Computed properties of TaNb2V3N6 (P-6m2)

The starting structure is that of NbN (P-6m2), with 1/2 of the Nb replaced by V and 1/6 of the Nb replaced by Ta in one ordered arrangement.

Method
We optimised the atoms and lattice with plane-wave PBE in VASP, keeping the symmetry. We then ran r2SCAN (Quantum ESPRESSO) on the result. For comparison we relaxed it with the machine-learned potential PET-OMAD-S.

Computing times, on virtual CPUs of a shared server
Method | k-points | One run
PBE (VASP) | 12×12×2 | not given
r2SCAN (Quantum ESPRESSO) | 12×12×2 | 6.3 min on 12 CPUs
PET-OMAD-S | n/a | under 1 s on 1 CPU
One run is the wall time to compute the 12-atom cell from scratch, at fixed geometry with those k-points, plus any analysis of its bands, orbitals and charges, which differs between methods.

The density of states is a broadened average over interpolated bands, and can be 20% or more from the value at the Fermi level itself.

Properties
Property | Method and value
Formation energy (eV/atom) | PBE gives −1.115, PET-OMAD-S gives −1.323
Bulk modulus (GPa) | PET-OMAD-S gives 309
Density of states within 0.4 eV of E_F (states/eV per atom) | PBE gives 0.19, r2SCAN gives 0.15

Stability
At 0 K, PET-OMAD-S finds no imaginary vibration in a supercell of 48 atoms.

Structure
The crystal is hexagonal (P-6m2). Its primitive cell in extended XYZ format, in Å:
12
Lattice="2.8668 0 0 -1.4334 2.4827 0 0 0 16.617" pbc="T T T"
N 0 1.655 12.692
N 0 1.655 15.304
N 0 1.655 1.313
N 0 1.655 3.925
N 0 1.655 6.854
N 0 1.655 9.763
V 1.433 0.828 14.001
V 1.433 0.828 0
V 1.433 0.828 2.616
Nb 1.433 0.828 5.382
Nb 1.433 0.828 11.235
Ta 1.433 0.828 8.308